Relaxed structures: MnB

The outermost plane of Mn on both faces of a (001) film of MnB was replaced by Cr, Fe or Co. The film has 16 atoms in its cell. They relaxed, at the in-plane lattice that an earlier step gave it.

A (001) film of MnB, about 8 Å thick, spin-polarized, relaxed in PBE (Quantum ESPRESSO):
16
Lattice="5.4416 0 0 0 2.9806 0 0 0 20.1793" pbc="T T F"
Mn 3.742 0.745 6.583
B 5.236 2.235 6.642
B 0.289 0.745 7.281
Mn 1.754 2.235 7.533
B 2.901 0.745 8.616
Mn 4.406 2.235 8.595
B 2.499 2.235 9.546
Mn 0.94 0.745 9.55
Mn 3.661 0.745 10.629
B 5.22 2.235 10.633
B 0.18 0.745 11.563
Mn 1.685 2.235 11.585
Mn 4.475 2.235 12.647
B 3.01 0.745 12.898
B 2.515 2.235 13.538
Mn 1.021 0.745 13.597

A (001) film of MnB, about 8 Å thick, with Cr for the outermost Mn, spin-polarized, relaxed in PBE (Quantum ESPRESSO):
16
Lattice="5.4416 0 0 0 2.9806 0 0 0 19.9989" pbc="T T F"
Cr 3.724 0.745 6.509
B 5.242 2.235 6.523
B 0.284 0.745 7.156
Mn 1.765 2.235 7.438
B 2.905 0.745 8.528
Mn 4.409 2.235 8.487
Mn 0.938 0.745 9.458
B 2.499 2.235 9.464
Mn 3.659 0.745 10.541
B 5.22 2.235 10.535
B 0.184 0.745 11.471
Mn 1.688 2.235 11.512
Mn 4.486 2.235 12.561
B 3.005 0.745 12.843
Cr 1.004 0.745 13.489
B 2.521 2.235 13.476

A (001) film of MnB, about 8 Å thick, with Fe for the outermost Mn, spin-polarized, relaxed in PBE (Quantum ESPRESSO):
16
Lattice="5.4416 0 0 0 2.9806 0 0 0 19.9989" pbc="T T F"
Fe 3.749 0.745 6.529
B 5.222 2.235 6.567
B 0.264 0.745 7.243
Mn 1.759 2.235 7.411
B 2.894 0.745 8.519
Mn 4.432 2.235 8.501
B 2.503 2.235 9.447
Mn 0.943 0.745 9.468
Mn 3.664 0.745 10.531
B 5.224 2.235 10.552
B 0.173 0.745 11.479
Mn 1.711 2.235 11.498
Mn 4.48 2.235 12.588
B 2.984 0.745 12.756
B 2.502 2.235 13.432
Fe 1.028 0.745 13.47

A (001) film of MnB, about 8 Å thick, with Co for the outermost Mn, spin-polarized, relaxed in PBE (Quantum ESPRESSO):
16
Lattice="5.4416 0 0 0 2.9806 0 0 0 19.9989" pbc="T T F"
Co 3.765 0.745 6.635
B 5.194 2.235 6.558
B 0.277 0.745 7.176
Mn 1.72 2.235 7.39
B 2.898 0.745 8.505
Mn 4.457 2.235 8.521
B 2.504 2.235 9.426
Mn 0.951 0.745 9.477
Mn 3.672 0.745 10.522
B 5.224 2.235 10.573
B 0.178 0.745 11.494
Mn 1.736 2.235 11.478
Mn 4.441 2.235 12.609
B 2.998 0.745 12.823
Co 1.044 0.745 13.364
B 2.473 2.235 13.441
